Relaxed structures: SnZrS2Te2

Biaxial strain was applied to a sheet of SnZrS2Te2 in its plane. Positive strain is tensile. Only the atoms relaxed in the strained cells.

A sheet of SnZrS2Te2, relaxed in PBE (VASP):
6
Lattice="3.8267 0 0 0 6.9142 0 0 0 16.2379" pbc="T T F"
S 0 4.692 6.462
S 1.913 1.162 6.567
Zr 1.913 3.463 7.536
Sn 0 0.054 8.085
Te 0 2.519 9.677
Te 1.913 5.395 9.786

A sheet of SnZrS2Te2, -0.75% biaxial strain in its plane, relaxed in PBE (VASP):
6
Lattice="3.7984 0 0 0 6.8624 0 0 0 16.2379" pbc="T T F"
S 0 4.663 6.451
S 1.899 1.152 6.553
Zr 1.899 3.438 7.545
Sn 0 0.05 8.075
Te 0 2.491 9.688
Te 1.899 5.362 9.801

A sheet of SnZrS2Te2, +0.75% biaxial strain in its plane, relaxed in PBE (VASP):
6
Lattice="3.8558 0 0 0 6.9662 0 0 0 16.2379" pbc="T T F"
S 0 4.719 6.472
S 1.928 1.173 6.583
Zr 1.928 3.488 7.527
Sn 0 0.059 8.094
Te 0 2.547 9.666
Te 1.928 5.43 9.771

A sheet of SnZrS2Te2, +1.5% biaxial strain in its plane, relaxed in PBE (VASP):
6
Lattice="3.8845 0 0 0 7.018 0 0 0 16.2379" pbc="T T F"
S 0 4.743 6.481
S 1.942 1.183 6.598
Zr 1.942 3.513 7.519
Sn 0 0.066 8.104
Te 0 2.575 9.656
Te 1.942 5.466 9.754
